Relaxed structures: Ca2RhPd

One point defect at a time was put into Ca2RhPd: Ca vacancy; Ca-on-Pd antisite; H interstitial. The perfect cell has 32 atoms. Its lattice was held, and the atoms relaxed.

Ca2RhPd (Fm-3m), relaxed in r2SCAN (VASP):
{"group": "Fm-3m", "cell": {"a": 6.895}, "sites": [["Ca", "8c", 0.25, 0.25, 0.25], ["Pd", "4b", 0, 0, 0.5], ["Rh", "4a", 0, 0, 0]]}

Ca2RhPd (Fm-3m), relaxed in PBEsol (Quantum ESPRESSO):
{"group": "Fm-3m", "cell": {"a": 6.807}, "sites": [["Ca", "8c", 0.25, 0.25, 0.25], ["Pd", "4b", 0, 0, 0.5], ["Rh", "4a", 0, 0, 0]]}

A neutral Ca vacancy in Ca2RhPd (Fm-3m), 32-atom cell, relaxed in r2SCAN (VASP):
{"group": "F-43m", "cell": {"a": 13.79}, "sites": [["Ca", "4b", 0, 0, 0.5], ["Ca", "4c", 0.25, 0.25, 0.25], ["Ca", "4d", 0.25, 0.25, 0.75], ["Ca", "24f", 0, 0, 0.2401], ["Ca", "24g", 0.0006, 0.25, 0.25], ["Pd", "16e", 0.124, 0.124, 0.376], ["Pd", "16e", 0.125, 0.125, 0.875], ["Rh", "16e", 0.124, 0.124, 0.624], ["Rh", "16e", 0.1259, 0.1259, 0.1259]]}

A neutral Ca vacancy in Ca2RhPd (Fm-3m), 32-atom cell, relaxed in PBEsol (Quantum ESPRESSO):
{"group": "F-43m", "cell": {"a": 13.614}, "sites": [["Ca", "4b", 0, 0, 0.5], ["Ca", "4c", 0.25, 0.25, 0.25], ["Ca", "4d", 0.25, 0.25, 0.75], ["Ca", "24f", 0, 0, 0.241], ["Ca", "24g", 0.0004, 0.25, 0.25], ["Pd", "16e", 0.1241, 0.1241, 0.3759], ["Pd", "16e", 0.1241, 0.3759, 0.6241], ["Rh", "16e", 0.124, 0.124, 0.624], ["Rh", "16e", 0.1254, 0.1254, 0.1254]]}

A neutral Ca-on-Pd antisite in Ca2RhPd (Fm-3m), 32-atom cell, relaxed in r2SCAN (VASP):
{"group": "Fm-3m", "cell": {"a": 13.79}, "sites": [["Ca", "4b", 0, 0, 0.5], ["Ca", "32f", 0.1235, 0.1235, 0.1235], ["Ca", "32f", 0.132, 0.132, 0.368], ["Pd", "4a", 0, 0, 0], ["Pd", "24d", 0, 0.25, 0.25], ["Rh", "8c", 0.25, 0.25, 0.25], ["Rh", "24e", 0, 0, 0.2587]]}

A neutral Ca-on-Pd antisite in Ca2RhPd (Fm-3m), 32-atom cell, relaxed in PBEsol (Quantum ESPRESSO):
{"group": "Fm-3m", "cell": {"a": 13.614}, "sites": [["Ca", "4b", 0, 0, 0.5], ["Ca", "32f", 0.1235, 0.1235, 0.1235], ["Ca", "32f", 0.1317, 0.1317, 0.3683], ["Pd", "4a", 0, 0, 0], ["Pd", "24d", 0, 0.25, 0.25], ["Rh", "8c", 0.25, 0.25, 0.25], ["Rh", "24e", 0, 0, 0.258]]}

A neutral H interstitial in Ca2RhPd (Fm-3m), 32-atom cell, relaxed in r2SCAN (VASP):
{"group": "I4mm", "cell": {"a": 9.751, "c": 13.79}, "sites": [["Ca", "8d", 0, 0.249, 0.3727], ["Ca", "8d", 0, 0.251, 0.8729], ["Ca", "8d", 0, 0.2516, 0.6222], ["Ca", "8d", 0, 0.2531, 0.1236], ["H", "2a", 0, 0, 0.8805], ["Pd", "2a", 0, 0, 0.2438], ["Pd", "2a", 0, 0, 0.7425], ["Pd", "4b", 0, 0.5, 0.2493], ["Pd", "8c", 0.2497, 0.2497, 0.4983], ["Rh", "2a", 0, 0, 0.0054], ["Rh", "2a", 0, 0, 0.4999], ["Rh", "4b", 0, 0.5, 0.4964], ["Rh", "8c", 0.2496, 0.2496, 0.7475]]}

A neutral H interstitial in Ca2RhPd (Fm-3m), 32-atom cell, relaxed in PBEsol (Quantum ESPRESSO):
{"group": "I4mm", "cell": {"a": 9.627, "c": 13.614}, "sites": [["Ca", "8d", 0, 0.2489, 0.3728], ["Ca", "8d", 0, 0.251, 0.8729], ["Ca", "8d", 0, 0.2519, 0.6222], ["Ca", "8d", 0, 0.253, 0.1237], ["H", "2a", 0, 0, 0.8793], ["Pd", "2a", 0, 0, 0.244], ["Pd", "2a", 0, 0, 0.7418], ["Pd", "4b", 0, 0.5, 0.2495], ["Pd", "8c", 0.2498, 0.2498, 0.4983], ["Rh", "2a", 0, 0, 0.0061], ["Rh", "2a", 0, 0, 0.5003], ["Rh", "4b", 0, 0.5, 0.4964], ["Rh", "8c", 0.2497, 0.2497, 0.7475]]}
